Relaxed structures: Ge3Si3N8

In Ge3Si3N8, a fraction x of the Si atoms was replaced by Sn. Every composition used one cell of 14 atoms with 3 of these sites, and the atoms and the lattice relaxed.

Ge3Sn2SiN8 (Pm), relaxed in PBE (VASP):
{"group": "Pm", "cell": {"a": 8.253, "b": 3.184, "c": 8.334, "beta": 118.82}, "sites": [["Ge", "1a", 0.1562, 0, 0.7534], ["Ge", "1a", 0.2301, 0, 0.41], ["Ge", "1b", 0.8391, 0.5, 0.2469], ["N", "1a", 0.3107, 0, 0.0031], ["N", "1a", 0.3185, 0, 0.6593], ["N", "1a", 0.7138, 0, 0.6532], ["N", "1a", 0.9739, 0, 0.3029], ["N", "1b", 0.0161, 0.5, 0.6907], ["N", "1b", 0.3007, 0.5, 0.3444], ["N", "1b", 0.672, 0.5, 0.998], ["N", "1b", 0.6865, 0.5, 0.3524], ["Si", "1b", 0.7742, 0.5, 0.5891], ["Sn", "1a", 0.5987, 0, 0.8289], ["Sn", "1b", 0.4094, 0.5, 0.1677]]}

Ge3Sn3N8 (Pm), relaxed in PBE (VASP):
{"group": "Pm", "cell": {"a": 8.49, "b": 3.283, "c": 8.536, "beta": 119.19}, "sites": [["Ge", "1a", 0.1697, 0, 0.7581], ["Ge", "1a", 0.2257, 0, 0.406], ["Ge", "1b", 0.8386, 0.5, 0.2414], ["N", "1a", 0.316, 0, 0.654], ["N", "1a", 0.3414, 0, 0.0023], ["N", "1a", 0.6753, 0, 0.6593], ["N", "1a", 0.973, 0, 0.3082], ["N", "1b", 0.0445, 0.5, 0.7145], ["N", "1b", 0.2872, 0.5, 0.3312], ["N", "1b", 0.6772, 0.5, 0.3279], ["N", "1b", 0.6946, 0.5, 0.9947], ["Sn", "1a", 0.5855, 0, 0.8423], ["Sn", "1b", 0.4035, 0.5, 0.1635], ["Sn", "1b", 0.7677, 0.5, 0.5966]]}
